Computed properties of HfZrMo2N4 (C2)

HfZrMo2N4 was derived from HfZrTi2N4 (Pmm2; itself made from ZrN by substitution) by replacing Ti by Mo, then rearranging the Mo and Hf atoms into a pattern of space group C2.

VASP relaxed the cell in PBEsol, with PBE PAW potentials (N, Zr_sv, Mo_sv, Hf_pv), a 520 eV cutoff, Gaussian smearing of 0.1 eV. A copy was also relaxed with the machine-learned potential PET-OMat-S.

Computing times, on virtual CPUs of a shared server
Method | k-points | One run
PBEsol (VASP) | 6×6×6 | 3.5 min on 6 CPUs
PET-OMat-S | n/a | under 1 s on 1 CPU
One run is the wall time to compute the 16-atom cell from scratch, at fixed geometry with those k-points, plus any analysis of its bands, orbitals and charges, which differs between methods.

The density of states is a broadened average over interpolated bands, and can be 20% or more from the value at the Fermi level itself.

The crystal is monoclinic (C2). Its primitive cell in POSCAR format:
HfZrMo2N4
1.0
-2.9821 -0.0003 -5.1568
2.9821 0.0003 -5.1568
2.9815 -5.5191 0
N Mo Hf Zr
8 4 2 2
Direct
0.1269 0.8748 0.2395
0.6154 0.3857 0.2407
0.3748 0.6269 0.7605
0.8857 0.1154 0.7593
0.1238 0.3797 0.2433
0.6123 0.8811 0.2362
0.3811 0.1123 0.7638
0.8797 0.6238 0.7567
0.3333 0.8333 0
0.828 0.8374 0.9933
0.3374 0.328 0.0067
0.4161 0.9161 0.5
0.8342 0.3342 0
0.918 0.418 0.5
0.4161 0.4171 0.502
0.9171 0.9161 0.498

At 0 K, PET-OMat-S finds no imaginary vibration at the zone centre. In PBEsol another ordering, of space group Cm, lies 50 meV/atom lower.

Property | Method and value
Formation energy (eV/atom) | PBEsol gives −1.187, PET-OMat-S gives −1.005
Volume per atom (Å³) | PBEsol gives 10.61, PET-OMat-S gives 10.89
Bulk modulus (GPa) | PET-OMat-S gives 277
Density of states within 0.4 eV of E_F (states/eV per atom) | PBEsol gives 0.37

It has no band gap in PBEsol.